Relaxed structures: Cu2CoGa

In Cu2CoGa, every Co atom was replaced by Ir or Au. Each began in the structure of Cu2CoGa, and the atoms and the lattice relaxed within its symmetry.

Cu2IrGa (Fm-3m), held on the lattice of Cu2CoGa, relaxed in PBEsol (VASP):
{"group": "Fm-3m", "cell": {"a": 5.707}, "sites": [["Cu", "8c", 0.25, 0.25, 0.25], ["Ga", "4b", 0, 0, 0.5], ["Ir", "4a", 0, 0, 0]]}
